Relaxed structures: C2H4FNS

Hydrostatic pressure was applied to C2H4FNS. The atoms and the lattice relaxed at each pressure.

C2H4FNS (P-1), relaxed in HSE06+D3 (VASP) (doubtful: two programs disagree under rev-vdW-DF2):
{"group": "P-1", "cell": {"a": 5.098, "b": 5.852, "c": 7.668, "alpha": 109.87, "beta": 94.73, "gamma": 100.9}, "sites": [["C", "2i", 0.3359, 0.7464, 0.6507], ["C", "2i", 0.3946, 0.1548, 0.2248], ["F", "2i", 0.2323, 0.4973, 0.6259], ["H", "2i", 0.1346, 0.2477, 0.0592], ["H", "2i", 0.1938, 0.856, 0.7141], ["H", "2i", 0.3536, 0.7598, 0.5135], ["H", "2i", 0.4201, 0.4819, 0.1847], ["N", "2i", 0.3095, 0.3061, 0.1532], ["S", "2i", 0.2248, 0.8661, 0.1884]]}

C2H4FNS (P-1), at 1 GPa, relaxed in HSE06+D3 (VASP) (doubtful: two programs disagree under rev-vdW-DF2):
{"group": "P-1", "cell": {"a": 5.006, "b": 5.743, "c": 7.32, "alpha": 110.54, "beta": 92.34, "gamma": 102.06}, "sites": [["C", "2i", 0.3299, 0.7421, 0.6534], ["C", "2i", 0.3949, 0.1606, 0.2253], ["F", "2i", 0.2156, 0.4899, 0.6334], ["H", "2i", 0.1357, 0.2561, 0.0578], ["H", "2i", 0.1913, 0.8612, 0.7237], ["H", "2i", 0.3473, 0.7503, 0.5077], ["H", "2i", 0.4312, 0.4932, 0.1806], ["N", "2i", 0.3142, 0.3148, 0.1514], ["S", "2i", 0.2134, 0.8696, 0.1959]]}

C2H4FNS (P-1), at 1 GPa, relaxed in rev-vdW-DF2 (VASP) (doubtful: two programs disagree under rev-vdW-DF2):
{"group": "P-1", "cell": {"a": 5.004, "b": 5.741, "c": 7.151, "alpha": 111.63, "beta": 90.65, "gamma": 102.78}, "sites": [["C", "2i", 0.3268, 0.7394, 0.6561], ["C", "2i", 0.3957, 0.165, 0.2251], ["F", "2i", 0.2068, 0.4812, 0.635], ["H", "2i", 0.1352, 0.262, 0.0577], ["H", "2i", 0.1879, 0.8615, 0.7335], ["H", "2i", 0.3418, 0.7444, 0.5041], ["H", "2i", 0.4378, 0.502, 0.1805], ["N", "2i", 0.3164, 0.3215, 0.1519], ["S", "2i", 0.2087, 0.8718, 0.1983]]}

C2H4FNS (P-1), at 1 GPa, relaxed in r2SCAN+D3(BJ) (VASP) (doubtful: two programs disagree under rev-vdW-DF2):
{"group": "P-1", "cell": {"a": 4.989, "b": 5.736, "c": 7.134, "alpha": 112.25, "beta": 90.58, "gamma": 103.27}, "sites": [["C", "2i", 0.3244, 0.7383, 0.6549], ["C", "2i", 0.3968, 0.1649, 0.226], ["F", "2i", 0.2034, 0.48, 0.632], ["H", "2i", 0.1381, 0.2637, 0.062], ["H", "2i", 0.1877, 0.8601, 0.7335], ["H", "2i", 0.3389, 0.7431, 0.5038], ["H", "2i", 0.4432, 0.5017, 0.1846], ["N", "2i", 0.3188, 0.3226, 0.1557], ["S", "2i", 0.2085, 0.87, 0.1954]]}

C2H4FNS (P-1), at 1 GPa, relaxed in LDA (SIESTA):
{"group": "P-1", "cell": {"a": 4.814, "b": 5.611, "c": 6.812, "alpha": 110.91, "beta": 91.14, "gamma": 101.22}, "sites": [["C", "2i", 0.3113, 0.7231, 0.6542], ["C", "2i", 0.4007, 0.1751, 0.2248], ["F", "2i", 0.2, 0.469, 0.6451], ["H", "2i", 0.1146, 0.2591, 0.0387], ["H", "2i", 0.1616, 0.8556, 0.7318], ["H", "2i", 0.3232, 0.7235, 0.4883], ["H", "2i", 0.4259, 0.5177, 0.171], ["N", "2i", 0.3066, 0.3289, 0.1422], ["S", "2i", 0.2139, 0.88, 0.2095]]}

C2H4FNS (P-1), at 2 GPa, relaxed in HSE06+D3 (VASP) (doubtful: two programs disagree under rev-vdW-DF2):
{"group": "P-1", "cell": {"a": 4.938, "b": 5.673, "c": 7.118, "alpha": 110.7, "beta": 90.95, "gamma": 102.53}, "sites": [["C", "2i", 0.3278, 0.7388, 0.6536], ["C", "2i", 0.3948, 0.1646, 0.2255], ["F", "2i", 0.2089, 0.4844, 0.6357], ["H", "2i", 0.1363, 0.2611, 0.0551], ["H", "2i", 0.1886, 0.8619, 0.7267], ["H", "2i", 0.3472, 0.7456, 0.5032], ["H", "2i", 0.4359, 0.5005, 0.1778], ["N", "2i", 0.3164, 0.3202, 0.1493], ["S", "2i", 0.2075, 0.8723, 0.2006]]}

C2H4FNS (P-1), at 2 GPa, relaxed in rev-vdW-DF2 (VASP) (doubtful: two programs disagree under rev-vdW-DF2):
{"group": "P-1", "cell": {"a": 4.969, "b": 5.678, "c": 6.92, "alpha": 68.11, "beta": 89.76, "gamma": 77.3}, "sites": [["C", "2i", 0.3241, 0.2644, 0.6585], ["C", "2i", 0.3963, 0.8291, 0.2247], ["F", "2i", 0.201, 0.523, 0.6415], ["H", "2i", 0.1339, 0.732, 0.0542], ["H", "2i", 0.187, 0.1364, 0.7402], ["H", "2i", 0.3371, 0.2629, 0.5002], ["H", "2i", 0.4396, 0.4911, 0.1747], ["N", "2i", 0.3172, 0.6724, 0.148], ["S", "2i", 0.2061, 0.1209, 0.2051]]}

C2H4FNS (P-1), at 2 GPa, relaxed in r2SCAN+D3(BJ) (VASP) (doubtful: two programs disagree under rev-vdW-DF2):
{"group": "P-1", "cell": {"a": 4.957, "b": 5.675, "c": 6.925, "alpha": 67.42, "beta": 89.71, "gamma": 76.69}, "sites": [["C", "2i", 0.3222, 0.2639, 0.6572], ["C", "2i", 0.3968, 0.8308, 0.2257], ["F", "2i", 0.1976, 0.5229, 0.6375], ["H", "2i", 0.1373, 0.7309, 0.0591], ["H", "2i", 0.1878, 0.1363, 0.7404], ["H", "2i", 0.3347, 0.2622, 0.5005], ["H", "2i", 0.4464, 0.4928, 0.1794], ["N", "2i", 0.32, 0.6723, 0.1525], ["S", "2i", 0.2045, 0.1244, 0.2017]]}

C2H4FNS (P-1), at 2 GPa, relaxed in LDA (SIESTA) (doubtful: this method may have relaxed the cell to another structure than the given one):
{"group": "P-1", "cell": {"a": 4.814, "b": 5.534, "c": 6.474, "alpha": 109.76, "beta": 91.96, "gamma": 99.5}, "sites": [["C", "2i", 0.3041, 0.7023, 0.6618], ["C", "2i", 0.4056, 0.1934, 0.2204], ["F", "2i", 0.1981, 0.4581, 0.6773], ["H", "2i", 0.1053, 0.2623, 0.0204], ["H", "2i", 0.1563, 0.8439, 0.7335], ["H", "2i", 0.3087, 0.6828, 0.4825], ["H", "2i", 0.409, 0.5289, 0.1461], ["N", "2i", 0.3002, 0.3393, 0.1236], ["S", "2i", 0.2274, 0.9084, 0.2295]]}

C2H4FNS (P-1), at 3 GPa, relaxed in HSE06+D3 (VASP) (doubtful: two programs disagree under rev-vdW-DF2):
{"group": "P-1", "cell": {"a": 4.906, "b": 5.622, "c": 6.888, "alpha": 110.29, "beta": 90.26, "gamma": 102.4}, "sites": [["C", "2i", 0.3244, 0.7315, 0.656], ["C", "2i", 0.3964, 0.1735, 0.2247], ["F", "2i", 0.2045, 0.4774, 0.6425], ["H", "2i", 0.1338, 0.2684, 0.0506], ["H", "2i", 0.186, 0.8579, 0.7322], ["H", "2i", 0.3422, 0.7369, 0.5], ["H", "2i", 0.4334, 0.5105, 0.172], ["N", "2i", 0.3157, 0.3291, 0.145], ["S", "2i", 0.2088, 0.8826, 0.2067]]}

C2H4FNS (P-1), at 3 GPa, relaxed in rev-vdW-DF2 (VASP) (doubtful: two programs disagree under rev-vdW-DF2):
{"group": "P-1", "cell": {"a": 4.942, "b": 5.625, "c": 6.574, "alpha": 110.24, "beta": 91.12, "gamma": 100.39}, "sites": [["C", "2i", 0.3146, 0.7133, 0.6642], ["C", "2i", 0.4021, 0.1915, 0.2217], ["F", "2i", 0.1982, 0.4665, 0.6724], ["H", "2i", 0.1203, 0.2738, 0.0371], ["H", "2i", 0.1788, 0.8493, 0.7402], ["H", "2i", 0.3187, 0.6961, 0.4929], ["H", "2i", 0.4174, 0.5205, 0.1523], ["N", "2i", 0.3073, 0.3397, 0.1316], ["S", "2i", 0.2244, 0.9104, 0.2246]]}

C2H4FNS (P-1), at 3 GPa, relaxed in r2SCAN+D3(BJ) (VASP) (doubtful: two programs disagree under rev-vdW-DF2):
{"group": "P-1", "cell": {"a": 4.919, "b": 5.622, "c": 6.484, "alpha": 109.45, "beta": 91.79, "gamma": 99.94}, "sites": [["C", "2i", 0.3122, 0.7052, 0.6645], ["C", "2i", 0.4035, 0.1964, 0.2211], ["F", "2i", 0.1995, 0.4647, 0.6823], ["H", "2i", 0.1171, 0.2738, 0.0329], ["H", "2i", 0.1766, 0.8405, 0.7352], ["H", "2i", 0.3149, 0.6812, 0.4911], ["H", "2i", 0.4103, 0.5199, 0.1461], ["N", "2i", 0.3031, 0.3416, 0.128], ["S", "2i", 0.2321, 0.9177, 0.2282]]}

C2H4FNS (P-1), at 3 GPa, relaxed in LDA (SIESTA) (doubtful: this method may have relaxed the cell to another structure than the given one):
{"group": "P-1", "cell": {"a": 4.802, "b": 5.482, "c": 6.334, "alpha": 110.17, "beta": 92.66, "gamma": 98.57}, "sites": [["C", "2i", 0.2985, 0.6957, 0.6652], ["C", "2i", 0.4081, 0.1974, 0.2197], ["F", "2i", 0.1962, 0.4568, 0.6931], ["H", "2i", 0.0993, 0.2588, 0.0123], ["H", "2i", 0.1519, 0.8434, 0.7342], ["H", "2i", 0.2959, 0.6616, 0.479], ["H", "2i", 0.4017, 0.5293, 0.1363], ["N", "2i", 0.2966, 0.3387, 0.1163], ["S", "2i", 0.2336, 0.9175, 0.2405]]}
